Relaxed structures: Bi2O2Te

In Bi2O2Te, every O atom was replaced by S or Se. Each began in the structure of Bi2O2Te, and the atoms and the lattice relaxed within its symmetry.

Bi2O2Te (I4/mmm), relaxed in SG4 (VASP):
{"group": "I4/mmm", "cell": {"a": 3.961, "c": 12.557}, "sites": [["Bi", "4e", 0, 0, 0.3483], ["O", "4d", 0, 0.5, 0.25], ["Te", "2a", 0, 0, 0]]}

Bi2S2Te (I4/mmm), unstable to distortion according to a learned potential, relaxed in LDA (VASP):
{"group": "I4/mmm", "cell": {"a": 4.531, "c": 12.776}, "sites": [["Bi", "4e", 0, 0, 0.366], ["S", "4d", 0, 0.5, 0.25], ["Te", "2a", 0, 0, 0]]}

Bi2S2Te (I4/mmm), unstable to distortion according to a learned potential, relaxed in SG4 (VASP):
{"group": "I4/mmm", "cell": {"a": 4.532, "c": 12.843}, "sites": [["Bi", "4e", 0, 0, 0.366], ["S", "4d", 0, 0.5, 0.25], ["Te", "2a", 0, 0, 0]]}

Bi2S2Te (I4/mmm), unstable to distortion according to a learned potential, relaxed in r2SCAN+D3(BJ) (our DFT code):
{"group": "I4/mmm", "cell": {"a": 4.572, "c": 13.048}, "sites": [["Bi", "4e", 0, 0, 0.3637], ["S", "4d", 0, 0.5, 0.25], ["Te", "2a", 0, 0, 0]]}

Bi2S2Te (I4/mmm), unstable to distortion according to a learned potential, relaxed in HSE06 (our DFT code):
{"group": "I4/mmm", "cell": {"a": 4.561, "c": 13.141}, "sites": [["Bi", "4e", 0, 0, 0.363], ["S", "4d", 0, 0.5, 0.25], ["Te", "2a", 0, 0, 0]]}

Bi2S2Te (I4/mmm), unstable to distortion according to a learned potential, relaxed in HISS (our DFT code):
{"group": "I4/mmm", "cell": {"a": 4.545, "c": 13.104}, "sites": [["Bi", "4e", 0, 0, 0.3624], ["S", "4d", 0, 0.5, 0.25], ["Te", "2a", 0, 0, 0]]}

Bi2Se2Te (I4/mmm), unstable to distortion according to a learned potential, relaxed in SG4 (VASP):
{"group": "I4/mmm", "cell": {"a": 4.71, "c": 13.05}, "sites": [["Bi", "4e", 0, 0, 0.3709], ["Se", "4d", 0, 0.5, 0.25], ["Te", "2a", 0, 0, 0]]}

Bi2Se2Te (I4/mmm), unstable to distortion according to a learned potential, relaxed in HSE06 (our DFT code):
{"group": "I4/mmm", "cell": {"a": 4.772, "c": 13.194}, "sites": [["Bi", "4e", 0, 0, 0.3668], ["Se", "4d", 0, 0.5, 0.25], ["Te", "2a", 0, 0, 0]]}

Bi2Se2Te (I4/mmm), unstable to distortion according to a learned potential, relaxed in HISS (our DFT code):
{"group": "I4/mmm", "cell": {"a": 4.756, "c": 13.151}, "sites": [["Bi", "4e", 0, 0, 0.3661], ["Se", "4d", 0, 0.5, 0.25], ["Te", "2a", 0, 0, 0]]}
